Relaxed structures: NiSi

In NiSi, every Ni atom was replaced by Co, Zr, Pd or Pt. Each began in the structure of NiSi, and the atoms and the lattice relaxed within its symmetry.

PtSi (Pnma), held on the lattice of NiSi, relaxed in PBE (VASP):
{"group": "Pnma", "cell": {"a": 5.189, "b": 3.351, "c": 5.622}, "sites": [["Pt", "4c", 0.0142, 0.25, 0.8156], ["Si", "4c", 0.1647, 0.25, 0.4194]]}
